Crystal record: ZrAl2B6 (R-3m)

ZrAl2B6 was built from ZrB2 (P6/mmm) by replacing 66.7% of the Zr by Al in an ordered pattern.

Method
r2SCAN: meta-GGA DFT (VASP), gave the structure
RPA@r2SCAN: random-phase approximation (VASP), at the r2SCAN geometry

Computing times, on virtual CPUs of a shared Intel Xeon server
Method | k-points | One run
r2SCAN (VASP) | 8×8×8 | 2.8 min on 1 CPU
HSE06 (VASP) | 8×8×8 | 10 min on 16 CPUs
RPA@r2SCAN (VASP) | n/a | 42 min on 8 CPUs
One run is the wall time to compute the 9-atom cell from scratch, at fixed geometry with those k-points, plus any analysis of its bands, orbitals and charges, which differs between methods. HSE06 (VASP) takes its exact exchange from every second k-point along each axis. The RPA's time for a cell covers about twenty starts of its program, on the primitive cell and several k-meshes, which count as one run.

The RPA's numerical error is about 5 meV per atom in a crystal with a clear gap and 15 in one without, or at times three times that, so it doesn't resolve smaller differences. The thermal expansion is from quasi-harmonic theory to first order, for the perfect crystal. Against 74 measured crystals, r2SCAN's mean coefficient was typically 10% off, and one time in ten 30% or more. PBEsol's was no worse, at 9% and 21%. The phonons were computed in supercells, with k-meshes of their own and a smearing of 0.3 eV. The learned potential's expansion is only a rough guide: typically 10% off PBEsol's, and at times a third or more. A metal's electrons add a small part, which the learned potential leaves out. The heat capacity is that of harmonic phonons and any free electrons at the static lattice, with the work of expansion. Against 65 measured crystals, the heat capacity in r2SCAN or PBEsol was typically 1.5% off, and one time in ten 5% or more.

Properties
Property | Method and value
Formation energy (eV/atom) | r2SCAN gives −0.284, RPA@r2SCAN gives −0.290
Volume per atom (Å³) | r2SCAN gives 9.29
Mean linear thermal expansion coefficient at 300 K (10⁻⁶/K) | r2SCAN gives 9.85
Heat capacity at constant pressure at 300 K (J/(K·mol of atoms)) | r2SCAN gives 16.8

It has no band gap in r2SCAN, and the states at the Fermi level are mainly Zr d and B p. It has none in HSE06 either. The machine-learned potential PET-OMAD-S disagrees on the mean linear thermal expansion coefficient at 300 K, giving 7.36 × 10⁻⁶/K.

Stability
At 0 K, r2SCAN finds no imaginary vibration at the zone centre. Its r2SCAN energy of mixing from ZrB2 and AlB2 in the P6/mmm structure is +104 meV/atom. In RPA@r2SCAN (VASP), at the r2SCAN geometry, this crystal's energy of mixing from ZrB2 and AlB2 in the P6/mmm structure is 97.7 meV/atom.

Structure
The crystal is trigonal (R-3m). Its primitive cell in extended XYZ format, in Å:
9
Lattice="-1.5129 -2.6205 -3.5147 1.5129 -2.6205 3.5147 -3.0259 0 3.5147" pbc="T T T"
B 0 -3.498 1.757
B -3.03 -3.492 1.757
B -1.509 -0.871 1.757
B -3.03 -1.749 1.757
B -1.509 -4.37 1.757
B 0 -1.743 1.757
Al -1.513 -2.62 -3.504
Al -1.513 -2.62 -0.011
Zr -1.513 -2.62 3.515